Relaxed structures: Lu4CO3

Biaxial strain was applied to Lu4CO3 in the (001) plane. Positive strain is tensile. Indices refer to the conventional cell of the ordered crystal (Cmmm). On the cubic axes of the simpler crystal in which C and O aren't told apart, (001) is of the type {110}. The atoms and the rest of the lattice relaxed, so that the only stress is the imposed one.

Lu4CO3 (Cmmm), -1.5% biaxial strain in the (001) plane, relaxed in r2SCAN (VASP):
{"group": "Cmmm", "cell": {"a": 6.606, "b": 9.331, "c": 3.391}, "sites": [["C", "2c", 0, 0.5, 0.5], ["Lu", "4g", 0.243, 0.5, 0], ["Lu", "4j", 0, 0.2536, 0.5], ["O", "2d", 0, 0, 0.5], ["O", "4e", 0.25, 0.25, 0]]}

Lu4CO3 (Cmmm), -1.5% biaxial strain in the (001) plane, relaxed in PBEsol (VASP):
{"group": "Cmmm", "cell": {"a": 6.549, "b": 9.265, "c": 3.369}, "sites": [["C", "2c", 0, 0.5, 0.5], ["Lu", "4g", 0.244, 0.5, 0], ["Lu", "4j", 0, 0.2531, 0.5], ["O", "2d", 0, 0, 0.5], ["O", "4e", 0.25, 0.25, 0]]}

Lu4CO3 (Cmmm), -3% biaxial strain in the (001) plane, relaxed in r2SCAN (VASP):
{"group": "Cmmm", "cell": {"a": 6.506, "b": 9.189, "c": 3.424}, "sites": [["C", "2c", 0, 0.5, 0.5], ["Lu", "4g", 0.2436, 0.5, 0], ["Lu", "4j", 0, 0.2524, 0.5], ["O", "2d", 0, 0, 0.5], ["O", "4e", 0.25, 0.25, 0]]}

Lu4CO3 (Cmmm), -3% biaxial strain in the (001) plane, relaxed in PBEsol (VASP):
{"group": "Cmmm", "cell": {"a": 6.45, "b": 9.124, "c": 3.402}, "sites": [["C", "2c", 0, 0.5, 0.5], ["Lu", "4g", 0.2444, 0.5, 0], ["Lu", "4j", 0, 0.2518, 0.5], ["O", "2d", 0, 0, 0.5], ["O", "4e", 0.25, 0.25, 0]]}

Lu4CO3 (Cmmm), -4.5% biaxial strain in the (001) plane, relaxed in r2SCAN (VASP):
{"group": "Cmmm", "cell": {"a": 6.405, "b": 9.047, "c": 3.462}, "sites": [["C", "2c", 0, 0.5, 0.5], ["Lu", "4g", 0.2441, 0.5, 0], ["Lu", "4j", 0, 0.2512, 0.5], ["O", "2d", 0, 0, 0.5], ["O", "4e", 0.25, 0.25, 0]]}

Lu4CO3 (Cmmm), -4.5% biaxial strain in the (001) plane, relaxed in PBEsol (VASP):
{"group": "Cmmm", "cell": {"a": 6.35, "b": 8.983, "c": 3.438}, "sites": [["C", "2c", 0, 0.5, 0.5], ["Lu", "4g", 0.2448, 0.5, 0], ["Lu", "4j", 0, 0.2508, 0.5], ["O", "2d", 0, 0, 0.5], ["O", "4e", 0.25, 0.25, 0]]}

Lu4CO3 (Cmmm), -4.5% biaxial strain in the (001) plane, other dimensions held, relaxed in r2SCAN (VASP):
{"group": "Cmmm", "cell": {"a": 6.405, "b": 9.047, "c": 3.361}, "sites": [["C", "2c", 0, 0.5, 0.5], ["Lu", "4g", 0.245, 0.5, 0], ["Lu", "4j", 0, 0.2518, 0.5], ["O", "2d", 0, 0, 0.5], ["O", "4e", 0.25, 0.25, 0]]}

Lu4CO3 (Cmmm), -4.5% biaxial strain in the (001) plane, other dimensions held, relaxed in PBEsol (VASP):
{"group": "Cmmm", "cell": {"a": 6.35, "b": 8.983, "c": 3.338}, "sites": [["C", "2c", 0, 0.5, 0.5], ["Lu", "4g", 0.2458, 0.5, 0], ["Lu", "4j", 0, 0.2514, 0.5], ["O", "2d", 0, 0, 0.5], ["O", "4e", 0.25, 0.25, 0]]}
